Relaxed structures: Mn6FeCo

In Mn6FeCo, one Co atom in 4 was replaced by Cu, Zn or Ru. All runs used one cell of 32 atoms, in which the atoms and the lattice relaxed.

Cu substituting for Co in Mn6FeCo (P4/mmm), 1 in 4, spin-polarized, relaxed in PBEsol (doubtful):
{"group": "I4/mmm", "cell": {"a": 6.972, "c": 13.833}, "sites": [["Co", "2a", 0, 0, 0], ["Co", "4e", 0, 0, 0.2512], ["Cu", "2b", 0, 0, 0.5], ["Fe", "4c", 0, 0.5, 0], ["Fe", "4d", 0, 0.5, 0.25], ["Mn", "8f", 0.25, 0.25, 0.25], ["Mn", "8h", 0.248, 0.248, 0], ["Mn", "16n", 0, 0.2486, 0.1251], ["Mn", "16n", 0, 0.253, 0.3734]]}

Zn substituting for Co in Mn6FeCo (P4/mmm), 1 in 4, spin-polarized, relaxed in PBEsol (doubtful):
{"group": "I4/mmm", "cell": {"a": 6.988, "c": 13.851}, "sites": [["Co", "2a", 0, 0, 0], ["Co", "4e", 0, 0, 0.2521], ["Fe", "4c", 0, 0.5, 0], ["Fe", "4d", 0, 0.5, 0.25], ["Mn", "8f", 0.25, 0.25, 0.25], ["Mn", "8h", 0.2456, 0.2456, 0], ["Mn", "16n", 0, 0.2477, 0.1254], ["Mn", "16n", 0, 0.2556, 0.3724], ["Zn", "2b", 0, 0, 0.5]]}

Zn substituting for Co in Mn6FeCo (P4/mmm), 1 in 4, spin-polarized, relaxed in r2SCAN (doubtful):
{"group": "I4/mmm", "cell": {"a": 7.754, "c": 14.611}, "sites": [["Co", "2b", 0, 0, 0.5], ["Co", "4e", 0, 0, 0.2516], ["Fe", "4c", 0, 0.5, 0], ["Fe", "4d", 0, 0.5, 0.25], ["Mn", "8f", 0.25, 0.25, 0.25], ["Mn", "8h", 0.247, 0.247, 0.5], ["Mn", "16n", 0, 0.2506, 0.1308], ["Mn", "16n", 0, 0.2515, 0.3707], ["Zn", "2a", 0, 0, 0]]}

Ru substituting for Co in Mn6FeCo (P4/mmm), 1 in 4, spin-polarized, relaxed in PBEsol (doubtful):
{"group": "I4/mmm", "cell": {"a": 7.001, "c": 13.846}, "sites": [["Co", "2a", 0, 0, 0], ["Co", "4e", 0, 0, 0.2509], ["Fe", "4c", 0, 0.5, 0], ["Fe", "4d", 0, 0.5, 0.25], ["Mn", "8f", 0.25, 0.25, 0.25], ["Mn", "8h", 0.2448, 0.2448, 0], ["Mn", "16n", 0, 0.2484, 0.1257], ["Mn", "16n", 0, 0.2551, 0.373], ["Ru", "2b", 0, 0, 0.5]]}
